Computed properties of K4CdBi2 (R-3m)

This crystal was derived from K4CdAs2 (R-3m) by replacing As by Bi.

Method
Structure relaxed by PBEsol in the program VASP. Also run on that structure: the hybrid HSE06@PBE (GPAW) and r2SCAN (GPAW). Relaxed separately: the machine-learned potential PET-OMAD-S.

Computing times, on virtual CPUs of a shared Intel Xeon server
Method | k-points | One run
PBEsol (VASP) | 5×5×5 | not given
r2SCAN (GPAW) | 5×5×5 | 16 min on 8 CPUs
HSE06@PBE (GPAW) | 3×3×3 | 5.2 min on 4 CPUs
PET-OMAD-S | n/a | under 1 s on 1 CPU
One run is the wall time to compute the 7-atom cell from scratch, at fixed geometry with those k-points, plus any analysis of its bands, orbitals and charges, which differs between methods.

Spin-orbit coupling is left out of the properties listed below, though the crystal holds Bi. The thermal expansion is from quasi-harmonic theory to first order, for the perfect crystal. Against 85 measured crystals, PBEsol's mean coefficient was typically 8% off in insulators and 12% in metals, mostly too low, and one time in ten a quarter off or more. The phonons were computed in supercells, with k-meshes of their own. Against 17 measured crystals, PBEsol was typically 15% off along one axis, and one time in ten a third off or more. The c axis is each cell's own axis of highest symmetry.

Structure
The crystal is trigonal, R-3m (No. 166, hexagonal axes), with a = 6.083 Å, c = 29.975 Å. Its sites are K 6c (0, 0, 0.2092), 6c (0, 0, 0.3873); Bi 6c (0, 0, 0.0909); Cd 3a (0, 0, 0).

Properties
Band gap (eV): PBEsol gives 0.39, HSE06@PBE gives 0.88, r2SCAN gives 0.78
Formation energy (eV/atom): PBEsol gives −0.344, PET-OMAD-S gives −0.352
Volume per atom (Å³): PBEsol gives 45.74, PET-OMAD-S gives 45.67
Mean linear thermal expansion coefficient at 300 K (10⁻⁶/K): PBEsol gives 27.7
Thermal expansion coefficient across the c axis at 300 K (10⁻⁶/K): PBEsol gives 36.3
Thermal expansion coefficient along the c axis at 300 K (10⁻⁶/K): PBEsol gives 10.4

In PBEsol the gap is indirect; the valence edge is mainly Bi p.

Stability
At 0 K, PBEsol finds no imaginary vibration at the zone centre.